Relaxed structures: In6P3AsSb2

In In6P3AsSb2, one P atom in 6 (site 2 of 3) was replaced by N, Si or Se. All runs used one cell of 24 atoms, in which the atoms and the lattice relaxed.

In6P3AsSb2 (Pm), relaxed in r2SCAN (VASP):
{"group": "Pm", "cell": {"a": 7.547, "b": 4.349, "c": 10.652, "beta": 90.13}, "sites": [["As", "1b", 0.8327, 0.5, 0.082], ["In", "1a", 0.0027, 0, 0.0013], ["In", "1a", 0.3508, 0, 0.3262], ["In", "1a", 0.6847, 0, 0.653], ["In", "1b", 0.1474, 0.5, 0.6802], ["In", "1b", 0.4952, 0.5, 0.011], ["In", "1b", 0.8197, 0.5, 0.3283], ["P", "1a", 0.3327, 0, 0.0838], ["P", "1a", 0.6714, 0, 0.4094], ["P", "1a", 0.9957, 0, 0.7566], ["Sb", "1b", 0.1647, 0.5, 0.4187], ["Sb", "1b", 0.5024, 0.5, 0.7495]]}

In6P3AsSb2 (Pm), relaxed in PBEsol (VASP):
{"group": "Pm", "cell": {"a": 7.521, "b": 4.323, "c": 10.606, "beta": 90.18}, "sites": [["As", "1a", 0.8326, 0, 0.0819], ["In", "1a", 0.1473, 0, 0.6804], ["In", "1a", 0.495, 0, 0.0114], ["In", "1a", 0.8196, 0, 0.3283], ["In", "1b", 0.0031, 0.5, 0.0013], ["In", "1b", 0.3513, 0.5, 0.3258], ["In", "1b", 0.6852, 0.5, 0.6527], ["P", "1b", 0.3324, 0.5, 0.0836], ["P", "1b", 0.6713, 0.5, 0.4095], ["P", "1b", 0.9954, 0.5, 0.7566], ["Sb", "1a", 0.1645, 0, 0.4189], ["Sb", "1a", 0.5022, 0, 0.7498]]}

In6P3AsSb2 (Pm), relaxed in SOGGA (VASP):
{"group": "Pm", "cell": {"a": 7.492, "b": 4.308, "c": 10.568, "beta": 90.16}, "sites": [["As", "1a", 0.8327, 0, 0.0817], ["In", "1a", 0.147, 0, 0.6807], ["In", "1a", 0.4948, 0, 0.0116], ["In", "1a", 0.8195, 0, 0.3282], ["In", "1b", 0.0032, 0.5, 0.0013], ["In", "1b", 0.3515, 0.5, 0.3257], ["In", "1b", 0.6855, 0.5, 0.6523], ["P", "1b", 0.3323, 0.5, 0.0835], ["P", "1b", 0.6715, 0.5, 0.4093], ["P", "1b", 0.9952, 0.5, 0.7568], ["Sb", "1a", 0.1645, 0, 0.4191], ["Sb", "1a", 0.5023, 0, 0.7497]]}

N substituting for P (site 2 of 3) in In6P3AsSb2 (Pm), 1 in 6, relaxed in r2SCAN (VASP):
24
Lattice="0 -8.5724 0 7.4725 -4.2862 0.0167 0.0237 4.2862 10.5347" pbc="T T T"
In 7.196 -8.572 0.129
In 7.454 -4.286 0.077
In 3.9 -10.491 0.223
In 3.9 -6.654 0.223
N 4.98 -8.572 0.895
As 1.27 -6.412 0.851
P 4.979 -4.286 0.874
As 1.27 -2.16 0.851
In 4.881 -8.572 3.128
In 4.85 -4.286 3.428
In 1.359 -6.472 3.458
In 1.359 -2.101 3.458
P 2.451 -4.286 4.295
P 2.552 0 4.34
Sb 6.229 -6.473 4.364
Sb 6.229 -2.1 4.364
In 2.359 -4.286 6.846
In 2.376 0 6.986
In 6.371 -6.46 7.143
In 6.371 -2.113 7.143
Sb 3.75 -6.383 7.979
P 0.06 -4.286 7.985
P 7.459 -4.286 8.01
Sb 3.75 -2.19 7.979

N substituting for P (site 2 of 3) in In6P3AsSb2 (Pm), 1 in 6, relaxed in PBEsol (VASP):
24
Lattice="0 -8.5175 0 7.4446 -4.2588 0.0212 0.0301 4.2588 10.4896" pbc="T T T"
In 7.158 -8.518 0.139
In 7.429 -4.259 0.086
In 3.894 -10.421 0.232
In 3.894 -6.614 0.232
As 1.272 -6.364 0.837
As 1.272 -2.153 0.837
N 4.964 -8.518 0.894
P 4.963 -4.259 0.865
In 4.861 -8.518 3.116
In 1.356 -6.436 3.437
In 4.83 -4.259 3.41
In 1.356 -2.081 3.437
P 2.44 -4.259 4.27
P 2.55 0 4.33
Sb 6.211 -6.432 4.353
Sb 6.211 -2.086 4.353
In 2.347 -4.259 6.808
In 2.366 0 6.958
In 6.35 -6.418 7.12
In 6.35 -2.1 7.12
Sb 3.738 -6.338 7.952
P 0.066 -4.259 7.955
P 7.436 -4.259 7.987
Sb 3.738 -2.179 7.952

N substituting for P (site 2 of 3) in In6P3AsSb2 (Pm), 1 in 6, relaxed in SOGGA (VASP):
24
Lattice="0 -8.4836 0 7.4124 -4.2418 0.0178 0.0253 4.2418 10.4473" pbc="T T T"
In 7.124 -8.484 0.137
In 7.398 -4.242 0.083
In 3.878 -10.379 0.231
In 3.878 -6.588 0.231
As 1.268 -6.337 0.83
As 1.268 -2.147 0.83
N 4.944 -8.484 0.888
P 4.94 -4.242 0.853
In 4.839 -8.484 3.103
In 1.349 -6.415 3.421
In 4.805 -4.242 3.39
In 1.349 -2.069 3.421
P 2.424 -4.242 4.245
Sb 6.182 -6.405 4.334
Sb 6.182 -2.078 4.334
P 2.542 0 4.316
In 2.329 -4.242 6.77
In 2.352 0 6.932
In 6.32 -6.392 7.092
In 6.32 -2.092 7.092
Sb 3.717 -6.309 7.92
P 0.063 -4.242 7.925
Sb 3.717 -2.175 7.92
P 7.401 -4.242 7.957

Si substituting for P (site 2 of 3) in In6P3AsSb2 (Pm), 1 in 6, relaxed in r2SCAN (VASP):
24
Lattice="0 -8.5687 0 7.6269 -4.2843 0.0505 0.0715 4.2843 10.7357" pbc="T T T"
In 7.575 -8.569 0.082
In 7.623 -4.284 0.087
In 3.851 -6.447 0.161
In 3.851 -2.122 0.161
Si 5.116 -8.569 0.927
As 1.301 -6.407 0.876
P 5.102 -4.284 0.923
As 1.301 -2.162 0.876
In 4.925 -8.569 3.481
In 1.381 -6.422 3.5
In 4.967 -4.284 3.495
In 1.381 -2.147 3.5
P 2.548 -4.284 4.41
P 2.52 0 4.406
Sb 6.411 -6.442 4.577
Sb 6.411 -2.127 4.577
In 2.453 -4.284 7.012
In 2.402 0 6.968
In 6.555 -6.417 7.369
In 6.555 -2.151 7.369
Sb 3.855 -6.459 8.092
P 0.111 -4.284 8.14
Sb 3.855 -2.11 8.092
P 0.117 0 8.146

Si substituting for P (site 2 of 3) in In6P3AsSb2 (Pm), 1 in 6, relaxed in PBEsol (VASP):
24
Lattice="0 -8.5191 0 7.5961 -4.2595 0.0523 0.0741 4.2595 10.6843" pbc="T T T"
In 7.545 -8.519 0.081
In 7.59 -4.26 0.088
In 3.838 -6.406 0.162
In 3.838 -2.113 0.162
Si 5.098 -8.519 0.92
As 1.298 -6.368 0.869
P 5.085 -4.26 0.918
As 1.298 -2.151 0.869
In 4.897 -8.519 3.466
In 1.373 -6.381 3.484
In 4.949 -4.26 3.481
In 1.373 -2.138 3.484
P 2.54 -4.26 4.392
P 2.504 0 4.381
Sb 6.384 -6.409 4.559
Sb 6.384 -2.11 4.559
In 2.389 0 6.928
In 2.447 -4.26 6.981
In 6.532 -6.381 7.337
In 6.532 -2.138 7.337
Sb 3.843 -6.427 8.055
P 0.117 -4.26 8.103
Sb 3.843 -2.093 8.055
P 0.12 0 8.11

Si substituting for P (site 2 of 3) in In6P3AsSb2 (Pm), 1 in 6, relaxed in SOGGA (VASP):
24
Lattice="0 -8.4778 0 7.5696 -4.2389 0.0537 0.0761 4.2389 10.6451" pbc="T T T"
In 7.523 -8.478 0.082
In 7.563 -4.239 0.09
In 3.827 -6.374 0.164
In 3.827 -2.103 0.164
Si 5.086 -8.478 0.916
As 1.296 -6.338 0.865
P 5.071 -4.239 0.915
As 1.296 -2.14 0.865
In 4.876 -8.478 3.453
In 1.368 -6.348 3.469
In 4.931 -4.239 3.468
In 1.368 -2.13 3.469
P 2.532 -4.239 4.376
P 2.492 0 4.361
Sb 6.362 -6.379 4.548
Sb 6.362 -2.099 4.548
In 2.376 0 6.896
In 2.439 -4.239 6.952
In 6.511 -6.35 7.317
In 6.511 -2.128 7.317
Sb 3.83 -6.398 8.027
Sb 3.83 -2.08 8.027
P 0.12 -4.239 8.077
P 0.122 0 8.084

Se substituting for P (site 2 of 3) in In6P3AsSb2 (Pm), 1 in 6, relaxed in r2SCAN (VASP):
24
Lattice="0 -8.8054 0 7.5951 -4.4027 -0.0189 -0.0266 4.4027 10.7055" pbc="T T T"
In 3.768 -6.482 0.072
In 3.768 -2.323 0.072
Se 5.065 -8.805 0.887
As 1.254 -6.614 0.889
P 5.084 -4.403 0.899
As 1.254 -2.192 0.889
In 1.366 -6.582 3.527
In 4.906 -4.403 3.492
In 1.366 -2.224 3.527
In 4.888 -8.805 3.639
P 2.486 -4.403 4.395
P 2.442 0 4.37
Sb 6.333 -6.589 4.464
Sb 6.333 -2.217 4.464
In 2.383 -4.403 7.008
In 2.375 0 6.971
In 6.477 -6.606 7.271
In 6.477 -2.2 7.271
Sb 3.773 -6.612 7.992
Sb 3.773 -2.194 7.992
P 0.016 -4.403 8.083
P 0.023 0 8.068
In 0.089 0 10.646
In 7.553 0 10.668

Se substituting for P (site 2 of 3) in In6P3AsSb2 (Pm), 1 in 6, relaxed in PBEsol (VASP):
24
Lattice="0 -8.7595 0 7.5589 -4.3798 -0.0184 -0.0259 4.3798 10.6541" pbc="T T T"
In 3.751 -6.448 0.07
In 3.751 -2.311 0.07
Se 5.042 -8.76 0.878
As 1.247 -6.581 0.887
P 5.064 -4.38 0.895
As 1.247 -2.179 0.887
In 1.358 -6.547 3.515
In 4.88 -4.38 3.474
In 1.358 -2.213 3.515
In 4.861 -8.76 3.617
Sb 6.302 -6.554 4.446
P 2.474 -4.38 4.376
Sb 6.302 -2.206 4.446
P 2.426 0 4.352
In 2.364 0 6.937
In 2.373 -4.38 6.973
In 6.45 -6.573 7.237
In 6.45 -2.187 7.237
Sb 3.758 -6.578 7.95
P 0.02 -4.38 8.044
Sb 3.758 -2.181 7.95
P 0.024 0 8.028
In 0.087 0 10.595
In 7.516 0 10.616

Se substituting for P (site 2 of 3) in In6P3AsSb2 (Pm), 1 in 6, relaxed in SOGGA (VASP):
24
Lattice="0 -8.728 0 7.5252 -4.364 -0.0222 -0.0313 4.364 10.6083" pbc="T T T"
In 3.738 -6.424 0.07
In 3.738 -2.304 0.07
Se 5.022 -8.728 0.87
As 1.241 -6.557 0.881
P 5.045 -4.364 0.889
As 1.241 -2.171 0.881
In 1.35 -6.521 3.498
In 4.856 -4.364 3.457
In 1.35 -2.207 3.498
In 4.833 -8.728 3.597
P 2.407 0 4.326
Sb 6.271 -6.532 4.426
P 2.46 -4.364 4.356
Sb 6.271 -2.196 4.426
In 2.357 -4.364 6.94
In 2.345 0 6.899
In 6.42 -6.549 7.208
In 6.42 -2.179 7.208
Sb 3.736 -6.556 7.914
Sb 3.736 -2.172 7.914
P 0.016 -4.364 8.011
P 0.02 0 7.993
In 0.081 0 10.548
In 7.478 0 10.566
